Relaxed structures: LuH2S2Cl

In LuH2S2Cl, a fraction x of the Lu atoms was replaced by Y. Every composition used one cell of 12 atoms with 2 of these sites, and the atoms and the lattice relaxed.

LuH2S2Cl (P21/m), relaxed in r2SCAN (our DFT code):
{"group": "P2_1/m", "cell": {"a": 7.462, "b": 3.777, "c": 7.92, "beta": 102.8}, "sites": [["Cl", "2e", 0.1269, 0.75, 0.2706], ["H", "2e", 0.1538, 0.75, 0.8825], ["H", "2e", 0.2324, 0.25, 0.6556], ["Lu", "2e", 0.3754, 0.25, 0.2274], ["S", "2e", 0.3331, 0.75, 0.9615], ["S", "2e", 0.3894, 0.25, 0.5993]]}

LuH2S2Cl (P21/m), relaxed in BEEF-vdW (VASP):
{"group": "P2_1/m", "cell": {"a": 7.573, "b": 3.816, "c": 8.082, "beta": 100.7}, "sites": [["Cl", "2e", 0.1318, 0.75, 0.2866], ["H", "2e", 0.159, 0.75, 0.9001], ["H", "2e", 0.2405, 0.25, 0.6664], ["Lu", "2e", 0.3749, 0.25, 0.2323], ["S", "2e", 0.3341, 0.75, 0.9706], ["S", "2e", 0.3936, 0.25, 0.6058]]}

LuH2S2Cl (P21/m), relaxed in r2SCAN+rVV10 (our DFT code):
{"group": "P2_1/m", "cell": {"a": 7.261, "b": 3.761, "c": 7.835, "beta": 101.93}, "sites": [["Cl", "2e", 0.1178, 0.75, 0.2766], ["H", "2e", 0.1462, 0.75, 0.8838], ["H", "2e", 0.2227, 0.25, 0.6568], ["Lu", "2e", 0.3736, 0.25, 0.2298], ["S", "2e", 0.3295, 0.75, 0.9627], ["S", "2e", 0.3853, 0.25, 0.5998]]}

LuH2S2Cl (P21/m), relaxed in AM05 (SIESTA):
{"group": "P2_1/m", "cell": {"a": 7.346, "b": 3.744, "c": 7.818, "beta": 102.05}, "sites": [["Cl", "2e", 0.126, 0.75, 0.2759], ["H", "2e", 0.1482, 0.75, 0.8859], ["H", "2e", 0.2209, 0.25, 0.6538], ["Lu", "2e", 0.3768, 0.25, 0.2297], ["S", "2e", 0.335, 0.75, 0.9638], ["S", "2e", 0.3869, 0.25, 0.598]]}

YLuH4S4Cl2 (Pm), relaxed in PBEsol (our DFT code):
{"group": "Pm", "cell": {"a": 7.273, "b": 3.78, "c": 7.828, "beta": 101.95}, "sites": [["Cl", "1a", 0.8799, 0, 0.727], ["Cl", "1b", 0.1136, 0.5, 0.2737], ["H", "1a", 0.226, 0, 0.6612], ["H", "1a", 0.851, 0, 0.1161], ["H", "1b", 0.1476, 0.5, 0.8771], ["H", "1b", 0.7805, 0.5, 0.3465], ["Lu", "1b", 0.6268, 0.5, 0.7705], ["S", "1a", 0.3885, 0, 0.601], ["S", "1a", 0.6662, 0, 0.0353], ["S", "1b", 0.3324, 0.5, 0.9583], ["S", "1b", 0.6166, 0.5, 0.4045], ["Y", "1a", 0.3707, 0, 0.2288]]}

YLuH4S4Cl2 (Pm), relaxed in BEEF-vdW (VASP):
{"group": "Pm", "cell": {"a": 7.596, "b": 3.862, "c": 8.093, "beta": 100.99}, "sites": [["Cl", "1a", 0.8676, 0, 0.7173], ["Cl", "1b", 0.1285, 0.5, 0.2843], ["H", "1a", 0.242, 0, 0.6649], ["H", "1a", 0.8381, 0, 0.1032], ["H", "1b", 0.1587, 0.5, 0.8929], ["H", "1b", 0.7642, 0.5, 0.3403], ["Lu", "1b", 0.625, 0.5, 0.768], ["S", "1a", 0.3952, 0, 0.6057], ["S", "1a", 0.664, 0, 0.0296], ["S", "1b", 0.3331, 0.5, 0.9654], ["S", "1b", 0.61, 0.5, 0.3976], ["Y", "1a", 0.3736, 0, 0.2309]]}

YLuH4S4Cl2 (Pm), relaxed in r2SCAN+rVV10 (our DFT code):
{"group": "Pm", "cell": {"a": 7.306, "b": 3.815, "c": 7.883, "beta": 102.49}, "sites": [["Cl", "1a", 0.881, 0, 0.7278], ["Cl", "1b", 0.1124, 0.5, 0.2733], ["H", "1a", 0.2266, 0, 0.6579], ["H", "1a", 0.8519, 0, 0.1178], ["H", "1b", 0.1468, 0.5, 0.8749], ["H", "1b", 0.7799, 0.5, 0.3497], ["Lu", "1b", 0.6271, 0.5, 0.7715], ["S", "1a", 0.3877, 0, 0.6016], ["S", "1a", 0.6698, 0, 0.0366], ["S", "1b", 0.3288, 0.5, 0.9568], ["S", "1b", 0.6176, 0.5, 0.4043], ["Y", "1a", 0.3704, 0, 0.2279]]}

YLuH4S4Cl2 (Pm), relaxed in AM05 (SIESTA):
{"group": "Pm", "cell": {"a": 7.368, "b": 3.792, "c": 7.868, "beta": 102.38}, "sites": [["Cl", "1a", 0.8732, 0, 0.7267], ["Cl", "1b", 0.1207, 0.5, 0.274], ["H", "1a", 0.224, 0, 0.6562], ["H", "1a", 0.8509, 0, 0.1136], ["H", "1b", 0.1479, 0.5, 0.8789], ["H", "1b", 0.7825, 0.5, 0.3522], ["Lu", "1b", 0.6237, 0.5, 0.7709], ["S", "1a", 0.3889, 0, 0.6001], ["S", "1a", 0.6647, 0, 0.0347], ["S", "1b", 0.334, 0.5, 0.9591], ["S", "1b", 0.6158, 0.5, 0.4052], ["Y", "1a", 0.3736, 0, 0.2284]]}

YH2S2Cl (P21/m), relaxed in PBEsol (our DFT code):
{"group": "P2_1/m", "cell": {"a": 7.299, "b": 3.831, "c": 7.873, "beta": 102.14}, "sites": [["Cl", "2e", 0.1148, 0.75, 0.2718], ["H", "2e", 0.1491, 0.75, 0.878], ["H", "2e", 0.2232, 0.25, 0.6568], ["S", "2e", 0.3329, 0.75, 0.9602], ["S", "2e", 0.3858, 0.25, 0.5982], ["Y", "2e", 0.3701, 0.25, 0.2284]]}

YH2S2Cl (P21/m), relaxed in BEEF-vdW (VASP):
{"group": "P2_1/m", "cell": {"a": 7.62, "b": 3.908, "c": 8.107, "beta": 101.44}, "sites": [["Cl", "2e", 0.129, 0.75, 0.2795], ["H", "2e", 0.1614, 0.75, 0.8892], ["H", "2e", 0.2376, 0.25, 0.6583], ["S", "2e", 0.3348, 0.75, 0.965], ["S", "2e", 0.3917, 0.25, 0.6023], ["Y", "2e", 0.3735, 0.25, 0.2302]]}

YH2S2Cl (P21/m), relaxed in AM05 (SIESTA):
{"group": "P2_1/m", "cell": {"a": 7.394, "b": 3.844, "c": 7.91, "beta": 102.86}, "sites": [["Cl", "2e", 0.1217, 0.75, 0.2705], ["H", "2e", 0.1488, 0.75, 0.8783], ["H", "2e", 0.2208, 0.25, 0.6498], ["S", "2e", 0.3343, 0.75, 0.9602], ["S", "2e", 0.3862, 0.25, 0.5969], ["Y", "2e", 0.3731, 0.25, 0.2274]]}
